CsCdVF6 (Imma)

The starting structure is that of CsMgCoF6 (Imma), with Co replaced by V, and Mg replaced by Cd.

VASP relaxed the atoms and the lattice in PBE+U, with PBE PAW potentials (F, V_pv, Cd, Cs_sv), a 520 eV cutoff, Gaussian smearing of 0.05 eV, U = 3.25 eV on V d and 4×4×4 k-points along the computed cell's own vectors. r2SCAN was run once at that geometry, with no U, from the same starting spins. The spins are collinear and spin–orbit coupling is left out, so no moment has an orbital part. An atom's moment is the part within a sphere round it, so the atoms' moments needn't add up to the cell's. In a test, such moments on V to Ni lay typically 0.2 to 0.4 μB from measured ordered moments. In a test, a search of spin orders like the one below ended with antiparallel spins for three in four known antiferromagnets, and with parallel ones for seven in eight ferromagnets.

Computing times, on virtual CPUs of a shared Intel Xeon server
Method | k-points | Work | Runs | Total CPU time
PBE+U (VASP) | 4×4×4 | 1 cell of 18 atoms, relaxed | 5 | 18 h
r2SCAN (VASP) | 4×4×4 | 1 cell of 18 atoms, fixed geometry | 1 | 3.7 h
A total includes any relaxation, mostly from another method's geometry, and further runs for band edges, spin states, other properties or references, whose cells and meshes can differ.

A machine-learned potential finds that the relaxed structure, once disturbed, distorts and gains about 5 meV per atom or more. The PBE+U formation energy is against the pure elements, each relaxed by the same method but with no U on V. It includes the fitted corrections of Wang et al. (2021) that the Materials Project uses: −0.462 eV for each F and −1.700 eV for each V. In a test on known compounds, such values lay typically 0.05 eV per atom from measured enthalpies, and over 0.18 in one case of ten. It doesn't show whether the crystal is stable against other compounds.

The crystal is orthorhombic (Imma). Its 18-atom cell in fractional coordinates:
a, b, c = 7.756, 7.756, 7.756 Å; α, β, γ = 119.55°, 119.05°, 91.21°
F 0.7837 0.0337 0.75
F 0.4033 0.6533 0.75
F 0.8496 0.6962 0.7978
F 0.3984 0.0518 0.7022
F 0.8496 0.0518 0.1534
F 0.3984 0.6962 0.3466
F 0.2163 0.9663 0.25
F 0.5967 0.3467 0.25
F 0.1504 0.3038 0.2022
F 0.6016 0.9482 0.2978
F 0.1504 0.9482 0.8466
F 0.6016 0.3038 0.6534
V 0.5 0 0.5
V 0 0 0
Cd 0.5 0 0
Cd 0.5 0.5 0.5
Cs 0.8843 0.6343 0.25
Cs 0.1157 0.3657 0.75

Spin moments in μB, in the same order of atoms:
PBE+U: 0.00 0.00 0.00 0.00 0.00 0.00 0.00 0.00 0.00 0.00 0.00 0.00 1.89 −1.89 0.00 0.00 0.00 0.00
r2SCAN: 0.00 0.00 0.00 0.00 0.00 0.00 0.00 0.00 0.00 0.00 0.00 0.00 1.85 −1.85 0.00 0.00 0.00 0.00

Net spin moment of the 18-atom cell: PBE+U gives 0.00 μB, r2SCAN gives 0.00 μB
Formation energy: PBE+U gives −3.000 eV/atom
Volume: PBE+U gives 18.51 Å³ per atom

In PBE+U the state given has antiparallel spins that cancel, and a gap at the computed k-points. Its spins started with sizes of 3 μB on V. The crystal was first relaxed from a start with parallel spins, and one other pattern of signs was then tried at that geometry. That lay 4 meV per atom of V below the first state, so it was relaxed in its turn and is the one given. The first had parallel spins, with a net moment of 4.00 μB for this cell. So small a difference leaves the true order open. The relaxation kept the symmetry of the atoms and their starting spins. Any distortions of under 0.02 Å were then averaged out.